Relaxed structures: HfTiO4

In HfTiO4, every Ti atom was replaced by Zr or Sn. Each began in the structure of HfTiO4, and the atoms and the lattice relaxed within its symmetry.

HfTiO4 (P-421m), relaxed in r2SCAN (our DFT code):
{"group": "P-42_1m", "cell": {"a": 4.717, "c": 6.183}, "sites": [["Hf", "2c", 0, 0.5, 0.8714], ["O", "4e", 0.1905, 0.6905, 0.1374], ["O", "4e", 0.199, 0.699, 0.6117], ["Ti", "2c", 0, 0.5, 0.3815]]}

HfTiO4 (P-421m), relaxed in BLYP (SIESTA):
{"group": "P-42_1m", "cell": {"a": 4.8, "c": 6.271}, "sites": [["Hf", "2c", 0, 0.5, 0.8734], ["O", "4e", 0.1907, 0.6907, 0.137], ["O", "4e", 0.197, 0.697, 0.6115], ["Ti", "2c", 0, 0.5, 0.3837]]}

HfZrO4 (P-421m), relaxed in r2SCAN (our DFT code):
{"group": "P-42_1m", "cell": {"a": 4.853, "c": 6.478}, "sites": [["Hf", "2c", 0, 0.5, 0.8756], ["O", "4e", 0.1939, 0.6939, 0.6269], ["O", "4e", 0.1953, 0.6953, 0.1232], ["Zr", "2c", 0, 0.5, 0.3744]]}

HfZrO4 (P-421m), relaxed in PBEsol (our DFT code):
{"group": "P-42_1m", "cell": {"a": 4.841, "c": 6.45}, "sites": [["Hf", "2c", 0, 0.5, 0.8755], ["O", "4e", 0.1941, 0.6941, 0.6265], ["O", "4e", 0.1952, 0.6952, 0.1235], ["Zr", "2c", 0, 0.5, 0.3746]]}

HfZrO4 (P-421m), relaxed in BLYP (SIESTA):
{"group": "P-42_1m", "cell": {"a": 4.931, "c": 6.569}, "sites": [["Hf", "2c", 0, 0.5, 0.8756], ["O", "4e", 0.1934, 0.6934, 0.627], ["O", "4e", 0.195, 0.695, 0.1229], ["Zr", "2c", 0, 0.5, 0.3744]]}

HfSnO4 (P-421m), relaxed in BLYP (SIESTA):
{"group": "P-42_1m", "cell": {"a": 4.917, "c": 6.623}, "sites": [["Hf", "2c", 0, 0.5, 0.8769], ["O", "4e", 0.1934, 0.6934, 0.6291], ["O", "4e", 0.195, 0.695, 0.1218], ["Sn", "2c", 0, 0.5, 0.3748]]}

HfZrO4 (P-421m), held on the lattice of HfTiO4, relaxed in r2SCAN (our DFT code):
{"group": "P-42_1m", "cell": {"a": 4.717, "c": 6.183}, "sites": [["Hf", "2c", 0, 0.5, 0.8755], ["O", "4e", 0.1967, 0.6967, 0.6267], ["O", "4e", 0.1981, 0.6981, 0.1233], ["Zr", "2c", 0, 0.5, 0.3745]]}

HfZrO4 (P-421m), held on the lattice of HfTiO4, relaxed in PBEsol (our DFT code):
{"group": "P-42_1m", "cell": {"a": 4.711, "c": 6.158}, "sites": [["Hf", "2c", 0, 0.5, 0.8754], ["O", "4e", 0.197, 0.697, 0.6264], ["O", "4e", 0.1981, 0.6981, 0.1236], ["Zr", "2c", 0, 0.5, 0.3747]]}

HfZrO4 (P-421m), held on the lattice of HfTiO4, relaxed in BLYP (SIESTA):
{"group": "P-42_1m", "cell": {"a": 4.801, "c": 6.27}, "sites": [["Hf", "2c", 0, 0.5, 0.8756], ["O", "4e", 0.1964, 0.6964, 0.6268], ["O", "4e", 0.1979, 0.6979, 0.1232], ["Zr", "2c", 0, 0.5, 0.3745]]}
